Trigonal Na2CaPbCl6 from first principles

The starting structure is a calculated one from the Alexandria database (agm004962978).

How was it computed?
The geometry is from r2SCAN (our DFT code, 500 eV cutoff) under symmetry constraints. Single-point runs followed with the hybrid HSE06 (VASP). Values from PBEsol (our DFT code) follow a separate relaxation.

Computing times, on virtual CPUs of a shared AMD EPYC server
Method | k-points | One run
r2SCAN (our DFT code) | 4×4×4 | 39 s on 1 CPU
PBEsol (our DFT code) | 4×4×4 | 27 s on 1 CPU
r2SCAN+rVV10 (our DFT code) | 4×4×4 | 18 s on 1 CPU
DD-r2SCANH (VASP) | 2×2×2 | not given
HSE06 (VASP) | 2×2×2 | not given
HSE06+BSE (VASP) | 4×4×4 | not given
One run is the wall time to compute the 10-atom cell from scratch, at fixed geometry with those k-points, plus any analysis of its bands, orbitals and charges, which differs between methods. One run of DD-r2SCANH (VASP) leaves out the run for its permittivity. The time of a method with +BSE in its name includes its semilocal bands and screening, but not the run whose gap it borrows.

Spin-orbit coupling is left out of the properties listed below, though the crystal holds Pb.

Where are the atoms?
Trigonal, R3 (No. 146, hexagonal axes), with a = 7.077 Å, c = 18.986 Å
Na 3a (0, 0, 0.0011), 3a (0, 0, 0.4974)
Cl 9b (0.0307, 0.3786, 0.2678), 9b (0.3137, 0.3072, 0.0985)
Ca 3a (0, 0, 0.6968)
Pb 3a (0, 0, 0.2007)

Na has 6 Cl at 2.74 to 2.87 Å; Ca has 6 Cl at 2.74 to 2.77 Å; Pb has 6 Cl at 2.87 to 2.93 Å.

What does the calculation predict?
Band gap (eV): r2SCAN gives 4.82, HSE06 gives 5.40, PBEsol gives 4.31
Formation energy (eV/atom): r2SCAN gives −2.066, PBEsol gives −1.831
Volume per atom (Å³): r2SCAN gives 27.45, PBEsol gives 27.05
Mean static permittivity: r2SCAN gives 8.2, PBEsol gives 8.5
Bulk modulus (GPa): PBEsol gives 25
Harmonic-mean electron mass (m_e): r2SCAN gives 1.412, PBEsol gives 1.376

In r2SCAN the gap is direct; the valence edge is mainly Cl p; the conduction edge is mainly Pb p. The hybrid DD-r2SCANH in the program VASP disagrees on the band gap, giving 6.96 eV. Excitons were added by the Bethe-Salpeter equation (HSE06+BSE, in VASP), on PBEsol bands moved rigidly to the gap of HSE06. In tests, such excitons' binding energies lay up to 35% above those of published calculations. The ions are held still. In a polar crystal their screening weakens the real binding, at times severalfold if it is well under 1 eV. The equation's k-mesh and limited bands can put its refractive index 5% off, or 10% near the absorption edge. HSE06's gap is often 1 to 3 eV too narrow in a wide-gap crystal, and about 1 eV in a thin film, which puts the excitons too low by as much, and an index up to 15% too high. In HSE06+BSE, the lowest direct exciton's binding energy is 1.04 eV, the lowest bright exciton's energy is 4.36 eV and the mean refractive index at 589 nm is 1.98. The binding energy counts from the smallest direct gap, and that exciton is bright.

What is known of its stability?
At 0 K, r2SCAN finds no imaginary vibration at the zone centre.